Crystal record: Ti3VCN (Amm2)

This crystal was derived from Ti3MoCN (Amm2; itself made from Ti2N by substitution) by replacing Mo by V.

The geometry is from PBEsol (our DFT code, 420 eV cutoff) under symmetry constraints. Single-point runs followed with the hybrid HSE06 (our DFT code). Values from the machine-learned potential MACE-MPA-0 follow a separate relaxation.

Computing times, on virtual CPUs of a shared AMD EPYC server
Method | k-points | One run
PBEsol (our DFT code) | 12×8×8 | 54 s on 1 CPU
r2SCAN (VASP) | 12×8×8 | not given
HSE06 (our DFT code) | 10×7×7 | 65 s on 4 CPUs
RPA@r2SCAN (VASP) | n/a | not given
MACE-MPA-0 | n/a | under 1 s on 1 CPU
PBEsol+DMFT (w2dynamics) | 14×8×8 | not given
One run is the wall time to compute the 6-atom cell from scratch, at fixed geometry with those k-points, plus any analysis of its bands, orbitals and charges, which differs between methods. The RPA's time for a cell covers about twenty starts of its program, on the primitive cell and several k-meshes, which count as one run. DMFT's k-points and times are for primitive cells, which can have fewer atoms, and one run covers its bands and all the iterations of its loop.

The formation energy's elemental references include diamond-cubic C. HSE06 tends to make a metal's bands too wide and its moments too large, so a GGA is often nearer to measurement. The density of states is a broadened average over interpolated bands, and can be 20% or more from the value at the Fermi level itself.

Property | PBEsol | HSE06 | MACE-MPA-0
Formation energy (eV/atom) | −1.045 | n/a | −0.966
Volume per atom (Å³) | 11.91 | n/a | 12.19
Bulk modulus (GPa) | n/a | n/a | 206
Density of states at E_F (states/eV per atom) | 0.50 | 0.33 | n/a

It has no band gap in PBEsol, and the states at the Fermi level are mainly Ti d and V d. It has none in HSE06 either. Dynamical mean-field theory (PBEsol+DMFT in w2dynamics; U = 4.6 eV and J = 0.57 eV on Ti d; U = 5.8 eV and J = 0.64 eV on V d; a static U of 6 eV on N p) describes the paramagnet at 600 K. Such results depend on U and J, and some true Mott insulators stay metals. The paramagnet is a Fermi liquid. It has a mass enhancement of 1.2 and no large unscreened d moment.

At 0 K, MACE-MPA-0 finds no imaginary vibration in a supercell of 48 atoms. The RPA's numerical error is about 5 meV per atom in a crystal with a clear gap and 15 in one without, or at times three times that, so it doesn't resolve smaller differences. In RPA@r2SCAN (VASP), at the PBEsol geometry and so with some strain energy, this crystal's formation energy from the elements is −0.943 eV/atom.

data_Ti3VCN
_symmetry_space_group_name_H-M 'Amm2'
_symmetry_Int_Tables_number 38
_cell_length_a 3.005
_cell_length_b 6.998
_cell_length_c 6.796
_cell_angle_alpha 90
_cell_angle_beta 90
_cell_angle_gamma 90
loop_
_atom_site_label
_atom_site_fract_x
_atom_site_fract_y
_atom_site_fract_z
C1 0.5 0 0.5088
N1 0 0 0.9959
Ti1 0.5 0.2981 0.4979
Ti2 0 0 0.2969
V1 0 0 0.7025